Computed properties of Ga6P2BiSb3 (P3m1)

Ga6P2BiSb3 was derived from Al6P2AsSb3 (P3m1; itself made from AlP by substitution) by replacing Al by Ga, then replacing As by Bi.

VASP relaxed the cell in r2SCAN, with PBE PAW potentials (P, Ga_d, Sb, Bi_d), a 520 eV cutoff, Gaussian smearing of 0.1 eV. A copy was also relaxed with PBEsol (VASP) and the machine-learned potential SevenNet-0.

Computing times, on virtual CPUs of a shared Intel Xeon server
Method | k-points | One run
r2SCAN (VASP) | 9×9×2 | 3 min on 6 CPUs
PBEsol (VASP) | 9×9×2 | 3.5 min on 2 CPUs
rMGGAC (VASP) | 9×9×2 | 29 min on 6 CPUs
r2SCAN+D3(BJ) (VASP) | 9×9×2 | 8.2 min on 16 CPUs
HSE06 (VASP) | 8×8×2 | 46 min on 16 CPUs
SevenNet-0 | n/a | under 1 s on 1 CPU
One run is the wall time to compute the 12-atom cell from scratch, at fixed geometry with those k-points, plus any analysis of its bands, orbitals and charges, which differs between methods. HSE06 (VASP) takes its exact exchange from every second k-point along each axis.

The formation energy's elemental references include orthorhombic P. Optical values are for the mean permittivity over polarisations, from direct transitions, broadened by 0.1 eV or more, and lack excitons, local fields and phonons. They have a k-mesh of their own (12×12×4), which can leave them a few per cent off. In tests on known crystals, the index and extinction at 193 nm were typically 0.1 off, and at times 0.6.

Formation energy (eV/atom): r2SCAN gives −0.193, PBEsol gives −0.096, SevenNet-0 gives −0.149
Volume per atom (Å³): r2SCAN gives 26.38, PBEsol gives 26.10, SevenNet-0 gives 27.27
Reflectance at 589 nm (%): r2SCAN gives 39.3, PBEsol gives 44.9
Refractive index at 589 nm: r2SCAN gives 4.25, PBEsol gives 4.74
Extinction coefficient at 193 nm: r2SCAN gives 2.49, PBEsol gives 2.36
Bulk modulus (GPa): SevenNet-0 gives 43

It has no band gap in r2SCAN. It has none in HSE06 either.

At 0 K, SevenNet-0 finds no imaginary vibration in a supercell of 48 atoms.

The crystal is trigonal (P3m1). Its primitive cell in fractional coordinates:
a, b, c = 4.193, 4.193, 20.79 Å; α, β, γ = 90°, 90°, 120°
Ga 0.6667 0.3333 0.0014
Ga 0 0 0.1485
Ga 0.6667 0.3333 0.3229
Ga 0 0 0.4966
Ga 0.6667 0.3333 0.68
Ga 0 0 0.8538
P 0.6667 0.3333 0.1162
P 0 0 0.9679
Bi 0 0 0.6279
Sb 0 0 0.2771
Sb 0.6667 0.3333 0.4508
Sb 0.6667 0.3333 0.8068